Ga4Al3P7 (R3m)

The starting structure is that of GaP (F-43m), with 3/7 of the Ga replaced by Al in one ordered arrangement.

The geometry is from PBE (VASP, 450 eV cutoff) under symmetry constraints. Values from the machine-learned potential PET-OMAD-S follow a separate relaxation.

Computing times, on virtual CPUs of a shared server
Method | k-points | One run
PBE (VASP) | 8×8×8 | 1.9 min on 8 CPUs
PET-OMAD-S | n/a | 2 s on 1 CPU
One run is the wall time to compute the 14-atom cell from scratch, at fixed geometry with those k-points, plus any analysis of its bands, orbitals and charges, which differs between methods.

The formation energy's elemental references include orthorhombic P.

data_Ga4Al3P7
_symmetry_space_group_name_H-M 'R3m'
_symmetry_Int_Tables_number 160
_cell_length_a 3.893
_cell_length_b 3.893
_cell_length_c 66.733
_cell_angle_alpha 90
_cell_angle_beta 90
_cell_angle_gamma 120
loop_
_atom_site_label
_atom_site_fract_x
_atom_site_fract_y
_atom_site_fract_z
Al1 0 0 0
Al2 0 0 0.4286
Al3 0 0 0.1428
P1 0 0 0.0356
P2 0 0 0.7501
P3 0 0 0.4643
P4 0 0 0.1785
P5 0 0 0.8928
P6 0 0 0.6071
P7 0 0 0.3215
Ga1 0 0 0.7143
Ga2 0 0 0.8571
Ga3 0 0 0.5714
Ga4 0 0 0.2857

Al has 4 P at 2.38 to 2.39 Å; Ga has 4 P at 2.38 to 2.39 Å.

Method | Formation energy (eV/atom) | Bulk modulus (GPa)
PBE | −0.511 | n/a
PET-OMAD-S | −0.473 | 80

mBJ in the program VASP has no result, as it failed a test of convergence.

At 0 K, PET-OMAD-S finds no imaginary vibration in a supercell of 56 atoms.